CdLuNO (Pmma)

This crystal was built from MgLaNO (Pmc21) by replacing La by Lu, then replacing Mg by Cd.

r2SCAN: meta-GGA DFT (our DFT code), gave the structure
HSE06: hybrid DFT (our DFT code), at the r2SCAN geometry
PBEsol: plane-wave DFT (our DFT code), relaxed for itself
SevenNet-l3i5: machine-learned potential, relaxed for itself

Computing times, on virtual CPUs of a shared AMD EPYC server
Method | k-points | One run
r2SCAN (our DFT code) | 6×4×5 | 37 s on 1 CPU
PBEsol (our DFT code) | 6×4×5 | 30 s on 1 CPU
r2SCAN+D4 (our DFT code) | 6×4×5 | 20 s on 1 CPU
r2SCAN-L (VASP) | 6×4×5 | not given
HSE06 (our DFT code) | 4×2×3 | 37 s on 1 CPU
DD-RSH-CAM (VASP) | 4×2×3 | not given
SevenNet-l3i5 | n/a | under 1 s on 1 CPU
One run is the wall time to compute the 8-atom cell from scratch, at fixed geometry with those k-points, plus any analysis of its bands, orbitals and charges, which differs between methods. One run of DD-RSH-CAM (VASP) leaves out the run for its permittivity.

{"space_group": "Pmma (No. 51)", "abc_angstrom": [4.834, 4.005, 6.301], "angles": [90, 90, 90], "sites": [["N", "2e", 0.25, 0, 0.1633], ["O", "2f", 0.25, 0.5, 0.6781], ["Cd", "2f", 0.25, 0.5, 0.3122], ["Lu", "2e", 0.75, 0, 0.1815]]}

Lu has 3 N at 2.17 to 2.42 and 2 O at 2.19 Å; Cd has 2 N at 2.21 and 3 O at 2.31 to 2.42 Å.

Property | r2SCAN | HSE06 | PBEsol | SevenNet-l3i5
Band gap (eV) | 0.86 | 1.66 | 0.50 | n/a
Formation energy (eV/atom) | −1.661 | n/a | −1.498 | −1.483
Volume per atom (Å³) | 15.25 | n/a | 15.01 | 15.65
Bulk modulus (GPa) | n/a | n/a | 120 | 110
Harmonic-mean electron mass (m_e) | 0.255 | n/a | 0.235 | n/a
Harmonic-mean hole mass (m_e) | n/a | n/a | 0.67 | n/a

In r2SCAN the gap is indirect; the valence edge is mainly N p. The hybrid DD-RSH-CAM in the program VASP disagrees on the band gap, giving 2.21 eV. Local-orbital PBEsol+D3(BJ) in the program SIESTA has no result, as its relaxation didn't settle in 14 steps. Local-orbital PBEsol in the program CP2K has no result, as it failed a test of convergence.

At 0 K, r2SCAN finds no imaginary vibration at the zone centre.